Crystal record: CdZnAlIn3O8 (R3m)

CdZnAlIn3O8 was derived from CdZnIn4O8 (R3m) by replacing 25% of the In by Al in an ordered pattern.

Method
Structure relaxed by HSE06 in a DFT program. Relaxed separately: r2SCAN, the machine-learned potential SevenNet-l3i5 and r2SCAN+rVV10.

Computing times, on virtual CPUs of a shared AMD EPYC server
Method | k-points | One run
HSE06 | 4×4×4 | 93 s on 2 CPUs
r2SCAN | 5×5×5 | 52 s on 1 CPU
r2SCAN+rVV10 | 5×5×5 | 80 s on 2 CPUs
Hartree-Fock | 3×3×3 | 1.9 min on 1 CPU
SevenNet-l3i5 | n/a | under 1 s on 1 CPU
One run is the wall time to compute the 14-atom cell from scratch, at fixed geometry with those k-points, plus any analysis of its bands, orbitals and charges, which differs between methods. Semilocal runs correct the energies, forces and stresses of HSE06 and Hartree-Fock for a coarse k-mesh, and a single run's time leaves them out.

Structure
Trigonal, R3m (No. 160, hexagonal axes), with a = 6.347 Å, c = 14.976 Å
O 3a (0, 0, 0.1392), 3a (0, 0, 0.6327), 9b (0.5062, 0.0123, 0.1318), 9b (0.2940, 0.1470, 0.2944)
Zn 3a (0, 0, 0.3755)
Cd 3a (0, 0, 0.9968)
Al 3a (0, 0, 0.7579)
In 9b (0.1653, 0.3306, 0.2123)

Al has 4 O at 1.87 Å; Zn has 6 O at 2.02 to 2.33 Å; Cd has 4 O at 2.12 to 2.13 Å.

Stability
At 0 K, HSE06 finds no imaginary vibration at the zone centre, though PBEsol in a DFT program finds it unstable against strain.

Properties
Method | Band gap (eV) | Formation energy (eV/atom) | Volume per atom (Å³) | Harmonic-mean electron mass (m_e)
HSE06 | 2.61 | −1.693 | 12.44 | n/a
r2SCAN | 1.52 | −1.878 | 12.45 | 0.239
SevenNet-l3i5 | n/a | −1.636 | 13.06 | n/a
r2SCAN+rVV10 | 1.52 | −1.937 | 12.34 | 0.239

In HSE06 the gap is direct. Hartree-Fock typically makes a semiconductor's gap 5.9 eV too wide. Hartree-Fock in a DFT program disagrees on the band gap, giving 11.20 eV.